Relaxed structures: Cs2TeCl4I2

In Cs2TeCl4I2 at 4.5 GPa, every Cs atom was replaced by K or Rb. Each began in the structure of Cs2TeCl4I2, and the atoms and the lattice relaxed at 4.5 GPa within its symmetry.

Cs2TeCl4I2 (I4/mmm), at 4.5 GPa, relaxed in PBEsol (our DFT code):
{"group": "I4/mmm", "cell": {"a": 7.486, "c": 9.466}, "sites": [["Cl", "8h", 0.2377, 0.2377, 0], ["Cs", "4d", 0, 0.5, 0.25], ["I", "4e", 0, 0, 0.301], ["Te", "2a", 0, 0, 0]]}

Cs2TeCl4I2 (I4/mmm), at 4.5 GPa, relaxed in r2SCAN+D3(BJ)-ATM (our DFT code):
{"group": "I4/mmm", "cell": {"a": 7.501, "c": 9.754}, "sites": [["Cl", "8h", 0.2379, 0.2379, 0], ["Cs", "4d", 0, 0.5, 0.25], ["I", "4e", 0, 0, 0.2933], ["Te", "2a", 0, 0, 0]]}

K2TeCl4I2 (I4/mmm), at 4.5 GPa, relaxed in r2SCAN (our DFT code):
{"group": "I4/mmm", "cell": {"a": 6.956, "c": 10.669}, "sites": [["Cl", "8h", 0.2453, 0.2453, 0.5], ["I", "4e", 0, 0, 0.2683], ["K", "4d", 0, 0.5, 0.25], ["Te", "2a", 0, 0, 0]]}

K2TeCl4I2 (I4/mmm), at 4.5 GPa, relaxed in PBEsol (our DFT code):
{"group": "I4/mmm", "cell": {"a": 6.88, "c": 10.493}, "sites": [["Cl", "8h", 0.2433, 0.2433, 0.5], ["I", "4e", 0, 0, 0.2711], ["K", "4d", 0, 0.5, 0.25], ["Te", "2a", 0, 0, 0]]}

K2TeCl4I2 (I4/mmm), at 4.5 GPa, relaxed in r2SCAN+D3(BJ)-ATM (our DFT code):
{"group": "I4/mmm", "cell": {"a": 6.914, "c": 10.632}, "sites": [["Cl", "8h", 0.2442, 0.2442, 0.5], ["I", "4e", 0, 0, 0.2686], ["K", "4d", 0, 0.5, 0.25], ["Te", "2a", 0, 0, 0]]}

Rb2TeCl4I2 (I4/mmm), at 4.5 GPa, relaxed in r2SCAN (our DFT code):
{"group": "I4/mmm", "cell": {"a": 7.161, "c": 10.381}, "sites": [["Cl", "8h", 0.2486, 0.2486, 0], ["I", "4e", 0, 0, 0.2756], ["Rb", "4d", 0, 0.5, 0.25], ["Te", "2a", 0, 0, 0]]}

Rb2TeCl4I2 (I4/mmm), at 4.5 GPa, relaxed in PBEsol (our DFT code):
{"group": "I4/mmm", "cell": {"a": 7.075, "c": 10.203}, "sites": [["Cl", "8h", 0.2493, 0.2493, 0.5], ["I", "4e", 0, 0, 0.2786], ["Rb", "4d", 0, 0.5, 0.25], ["Te", "2a", 0, 0, 0]]}

Rb2TeCl4I2 (I4/mmm), at 4.5 GPa, relaxed in r2SCAN+D3(BJ)-ATM (our DFT code):
{"group": "I4/mmm", "cell": {"a": 7.114, "c": 10.358}, "sites": [["Cl", "8h", 0.2498, 0.2498, 0], ["I", "4e", 0, 0, 0.2755], ["Rb", "4d", 0, 0.5, 0.25], ["Te", "2a", 0, 0, 0]]}

Rb2TeCl4I2 (I4/mmm), at 4.5 GPa, relaxed in LDA (CP2K):
{"group": "I4/mmm", "cell": {"a": 6.98, "c": 10.206}, "sites": [["Cl", "8h", 0.2452, 0.2452, 0.5], ["I", "4e", 0, 0, 0.2785], ["Rb", "4d", 0, 0.5, 0.25], ["Te", "2a", 0, 0, 0]]}
